Relaxed structures: HfZrO4

Films of HfZrO4 with (010) faces were cut to different thicknesses. Each has the bulk's composition, and bare surfaces. Indices refer to the conventional cell of the ordered crystal (Cmmm). On the tetragonal axes of the simpler crystal in which Zr and Hf aren't told apart, (010) is of the type {110}. The in-plane lattice was held at the bulk's, and all atoms relaxed.

The (010) surface of HfZrO4 (Cmmm), 3.5 Å film, relaxed in PBE (VASP):
6
Lattice="6.8962 0 0 0 3.2447 0 0 0 15.6672" pbc="T T F"
O 3.448 1.622 6.557
O 1.255 0 7.834
Hf 3.448 0 7.834
O 5.641 0 7.834
Zr 0 1.622 7.834
O 3.448 1.622 9.11

The (010) surface of HfZrO4 (Cmmm), 6.9 Å film, relaxed in PBE (VASP):
12
Lattice="6.8962 0 0 0 3.2447 0 0 0 19.1228" pbc="T T F"
O 3.448 1.622 6.378
Hf 3.448 0 7.481
O 1.315 0 7.746
O 5.581 0 7.746
Zr 0 1.622 8.12
O 3.448 1.622 9.07
O 0 1.622 10.053
Zr 3.448 1.622 11.003
O 2.133 0 11.377
O 4.763 0 11.377
Hf 0 0 11.642
O 0 1.622 12.745

The (010) surface of HfZrO4 (Cmmm), 10.4 Å film, relaxed in PBE (VASP):
18
Lattice="6.8962 0 0 0 3.2447 0 0 0 22.5784" pbc="T T F"
O 3.448 1.622 6.54
O 1.283 0 7.683
Hf 3.448 0 7.672
O 5.613 0 7.683
Zr 0 1.622 7.951
O 3.448 1.622 9.2
O 0 1.622 9.948
Hf 0 0 11.289
O 2.048 0 11.289
O 4.849 0 11.289
Zr 3.448 1.622 11.289
O 0 1.622 12.631
O 3.448 1.622 13.379
Zr 0 1.622 14.627
O 1.283 0 14.895
Hf 3.448 0 14.907
O 5.613 0 14.895
O 3.448 1.622 16.038

The (010) surface of HfZrO4 (Cmmm), 13.8 Å film, relaxed in PBE (VASP):
24
Lattice="6.8962 0 0 0 3.2447 0 0 0 26.0341" pbc="T T F"
O 3.448 1.622 6.401
Hf 3.448 0 7.516
O 1.298 0 7.698
O 5.599 0 7.698
Zr 0 1.622 8.038
O 3.448 1.622 9.074
O 0 1.622 10.003
Zr 3.448 1.622 11.066
O 2.082 0 11.251
O 4.814 0 11.251
Hf 0 0 11.465
O 0 1.622 12.689
O 3.448 1.622 13.345
Hf 3.448 0 14.569
O 1.366 0 14.783
O 5.53 0 14.783
Zr 0 1.622 14.968
O 3.448 1.622 16.031
O 0 1.622 16.96
Zr 3.448 1.622 17.996
O 2.151 0 18.336
O 4.746 0 18.336
Hf 0 0 18.518
O 0 1.622 19.633
